Relaxed structures: CoNi2Si6

Films of CoNi2Si6 with (11-20) faces were cut to different thicknesses. Each has the bulk's composition, and bare surfaces. Indices refer to the conventional cell of the ordered crystal (P-3m1). On the cubic axes of the simpler crystal in which Co and Ni aren't told apart, (11-20) is of the type {110}. The in-plane lattice was held at the bulk's, and all atoms relaxed.

The (11-20) surface of CoNi2Si6 (P-3m1), 3.8 Å film, relaxed in PBEsol (VASP):
18
Lattice="9.2426 0 0 0 6.5532 0 0 0 14.8916" pbc="T T F"
Ni 6.151 1.07 6.411
Ni 3.092 5.483 6.411
Co 0 3.277 6.457
Si 8.522 1.061 6.569
Si 3.785 1.178 6.557
Si 2.323 3.234 6.567
Si 6.92 3.319 6.567
Si 5.458 5.375 6.557
Si 0.721 5.492 6.569
Si 6.92 0.043 8.325
Si 5.458 2.099 8.335
Si 0.721 2.215 8.323
Si 8.522 4.338 8.323
Si 3.785 4.454 8.335
Si 2.323 6.51 8.325
Co 0 0 8.434
Ni 3.092 2.207 8.481
Ni 6.151 4.346 8.481

The (11-20) surface of CoNi2Si6 (P-3m1), 5.7 Å film, relaxed in PBEsol (VASP):
27
Lattice="9.2426 0 0 0 6.5532 0 0 0 16.7833" pbc="T T F"
Si 3.787 1.157 6.411
Si 5.456 5.396 6.411
Ni 6.15 1.094 6.525
Si 8.504 1.086 6.525
Si 2.325 3.211 6.463
Co 0 3.277 6.529
Si 6.918 3.342 6.463
Si 0.739 5.467 6.525
Ni 3.093 5.459 6.525
Co 0 0 8.392
Si 2.299 0.014 8.392
Si 0.759 2.207 8.392
Ni 3.111 2.172 8.392
Si 5.413 2.185 8.392
Si 8.484 4.346 8.392
Si 3.83 4.368 8.392
Ni 6.132 4.381 8.392
Si 6.944 6.539 8.392
Ni 6.15 1.094 10.259
Si 8.504 1.086 10.258
Si 2.325 3.211 10.32
Co 0 3.277 10.254
Si 6.918 3.342 10.32
Si 0.739 5.467 10.258
Ni 3.093 5.459 10.259
Si 3.787 1.157 10.373
Si 5.456 5.396 10.373

The (11-20) surface of CoNi2Si6 (P-3m1), 7.6 Å film, relaxed in PBEsol (VASP):
36
Lattice="9.2426 0 0 0 6.5532 0 0 0 18.6749" pbc="T T F"
Ni 6.159 1.075 6.454
Si 8.538 1.051 6.5
Si 3.773 1.178 6.469
Si 2.321 3.21 6.497
Co 0 3.277 6.477
Si 6.922 3.343 6.497
Si 5.469 5.375 6.469
Si 0.705 5.502 6.5
Ni 3.083 5.478 6.454
Si 2.277 0.012 8.327
Si 0.727 2.202 8.347
Si 5.41 2.17 8.307
Si 3.832 4.383 8.307
Si 8.516 4.351 8.347
Si 6.966 6.541 8.327
Co 0 0 8.448
Ni 3.096 2.191 8.489
Ni 6.146 4.362 8.489
Ni 6.146 1.085 10.186
Co 0 3.277 10.227
Ni 3.096 5.468 10.186
Si 8.516 1.075 10.328
Si 2.277 3.288 10.348
Si 6.966 3.265 10.348
Si 0.727 5.478 10.328
Si 3.832 1.107 10.368
Si 5.41 5.447 10.368
Co 0 0 12.198
Si 6.922 0.066 12.178
Si 5.469 2.098 12.206
Si 0.705 2.226 12.175
Ni 3.083 2.201 12.221
Si 8.538 4.328 12.175
Ni 6.159 4.352 12.221
Si 3.773 4.455 12.206
Si 2.321 6.487 12.178
